Computed properties of FeRu4CoAl6 (Amm2)

FeRu4CoAl6 was built from Fe5CoAl6 (Cmmm) by replacing 80% of the Fe by Ru in an ordered pattern.

Structure relaxed by r2SCAN in our DFT code. Also run on that structure: the hybrid HSE06 (our DFT code). Relaxed separately: PBEsol (our DFT code).

Computing times, on virtual CPUs of a shared AMD EPYC server
Method | k-points | One run
r2SCAN (our DFT code) | 9×9×6 | 3.7 min on 2 CPUs
r2SCAN (VASP) | 9×9×6 | not given
PBEsol (our DFT code) | 9×9×6 | 3.6 min on 1 CPU
r2SCAN+rVV10 (our DFT code) | 9×9×6 | 2.1 min on 2 CPUs
HSEsol (our DFT code) | 9×9×6 | 3 min on 16 CPUs
HSE06 (our DFT code) | 9×9×6 | 2.7 min on 16 CPUs
One run is the wall time to compute the 12-atom cell from scratch, at fixed geometry with those k-points, plus any analysis of its bands, orbitals and charges, which differs between methods.

r2SCAN tends to overstate a metal's moments. HSE06 tends to make a metal's bands too wide and its moments too large, so a GGA is often nearer to measurement. The density of states is a broadened average over interpolated bands, and can be 20% or more from the value at the Fermi level itself. Bulk FeRu4CoAl6 was computed with parallel spins. At its relaxed geometry under PBEsol, the lower of two antiparallel starts ends about 20 meV per magnetic atom lower, so the moment, gap and stability given are not the ground state's. That test may not hold for r2SCAN, which finds much larger moments.

Method | Formation energy (eV/atom) | Spin moment per atom (μB) | Volume per atom (Å³) | Density of states within 0.4 eV of E_F (states/eV per atom)
r2SCAN | −0.638 | 0.22 | 12.90 | 0.45
HSE06 | n/a | 0.31 | n/a | 0.21
PBEsol | −0.586 | 0.18 | 12.72 | 0.71

It has no band gap in r2SCAN, and the states at the Fermi level are mainly Ru d and Fe d. It has none in HSEsol or HSE06 either.

At 0 K, the machine-learned potential PET-OMat-S finds no imaginary vibration at the zone centre. Its r2SCAN energy of mixing from Fe5CoAl6 and Ru5CoAl6 in the Cmmm structure is −41 meV/atom.

The crystal is orthorhombic (Amm2). Its primitive cell in extended XYZ format, in Å:
12
Lattice="2.07 -6.2744 0 2.07 6.2744 0 0 0 5.9576" pbc="T T T"
Al 2.07 -0.051 1.542
Al 2.07 -0.051 4.416
Al 2.07 -4.2 1.556
Al 2.07 4.257 4.424
Al 2.07 4.257 1.533
Al 2.07 -4.2 4.402
Ru 2.07 -6.198 0
Ru 2.07 -2.162 0
Ru 2.07 -2.089 2.979
Ru 2.07 2.054 2.979
Fe 2.07 2.091 0
Co 2.07 -6.258 2.979